Relaxed structures: CoPtSi4

Films of CoPtSi4 with (11-20) faces were cut to different thicknesses. Each has the bulk's composition, and bare surfaces. Indices refer to the conventional cell of the ordered crystal (R-3m). On the cubic axes of the simpler crystal in which Co and Pt aren't told apart, (11-20) is of the type {110}. The in-plane lattice was held at the bulk's, and all atoms relaxed.

The (11-20) surface of CoPtSi4 (R-3m), 5.8 Å film, relaxed in PBE:
18
Lattice="6.9522 -0.0183 0 -2.1822 6.4111 0 0 0 16.8975" pbc="T T F"
Si 3.725 2.438 6.441
Si 1.045 3.954 6.441
Pt 3.476 -0.009 6.568
Si 5.843 0.864 6.587
Co -1.091 3.206 6.596
Si -1.073 5.529 6.587
Co 0 0 8.449
Si 2.153 0.748 8.449
Si -0.036 2.387 8.449
Pt 2.385 3.196 8.449
Si 4.806 4.006 8.449
Si 2.617 5.644 8.449
Pt 3.476 -0.009 10.329
Si 5.843 0.864 10.311
Co -1.091 3.206 10.301
Si -1.073 5.529 10.311
Si 3.725 2.438 10.456
Si 1.045 3.954 10.456
